Relaxed structures: HfVS2Se2

In HfVS2Se2, every V atom was replaced by Zr or Sn. Each began in the structure of HfVS2Se2, and the atoms and the lattice relaxed within its symmetry.

HfZrS2Se2 (C2/m), relaxed in r2SCAN+rVV10:
{"group": "C2/m", "cell": {"a": 13.689, "b": 3.703, "c": 6.424, "beta": 117.03}, "sites": [["Hf", "2d", 0, 0.5, 0.5], ["S", "4i", 0.1151, 0, 0.7765], ["Se", "4i", 0.1316, 0.5, 0.2958], ["Zr", "2a", 0, 0, 0]]}

HfZrS2Se2 (C2/m), relaxed in rVV10:
{"group": "C2/m", "cell": {"a": 13.672, "b": 3.737, "c": 6.484, "beta": 117.17}, "sites": [["Hf", "2d", 0, 0.5, 0.5], ["S", "4i", 0.1167, 0, 0.7779], ["Se", "4i", 0.1344, 0.5, 0.2972], ["Zr", "2a", 0, 0, 0]]}

HfSnS2Se2 (C2/m), relaxed in r2SCAN+rVV10:
{"group": "C2/m", "cell": {"a": 13.758, "b": 3.706, "c": 6.536, "beta": 117.25}, "sites": [["Hf", "2d", 0, 0.5, 0.5], ["S", "4i", 0.1153, 0, 0.4524], ["Se", "4i", 0.1306, 0.5, 0.9641], ["Sn", "2a", 0, 0, 0]]}

HfSnS2Se2 (C2/m), relaxed in rVV10:
{"group": "C2/m", "cell": {"a": 13.563, "b": 3.766, "c": 6.705, "beta": 118.13}, "sites": [["Hf", "2d", 0, 0.5, 0.5], ["S", "4i", 0.1186, 0, 0.4578], ["Se", "4i", 0.1364, 0.5, 0.9638], ["Sn", "2a", 0, 0, 0]]}

HfZrS2Se2 (C2/m), held on the lattice of HfVS2Se2, relaxed in r2SCAN+rVV10:
{"group": "C2/m", "cell": {"a": 13.356, "b": 3.521, "c": 6.124, "beta": 116.9}, "sites": [["Hf", "2d", 0, 0.5, 0.5], ["S", "4i", 0.1242, 0, 0.4577], ["Se", "4i", 0.1396, 0.5, 0.9699], ["Zr", "2a", 0, 0, 0]]}

HfZrS2Se2 (C2/m), held on the lattice of HfVS2Se2, relaxed in rVV10:
{"group": "C2/m", "cell": {"a": 13.371, "b": 3.558, "c": 6.191, "beta": 117.19}, "sites": [["Hf", "2d", 0, 0.5, 0.5], ["S", "4i", 0.1257, 0, 0.4587], ["Se", "4i", 0.142, 0.5, 0.973], ["Zr", "2a", 0, 0, 0]]}
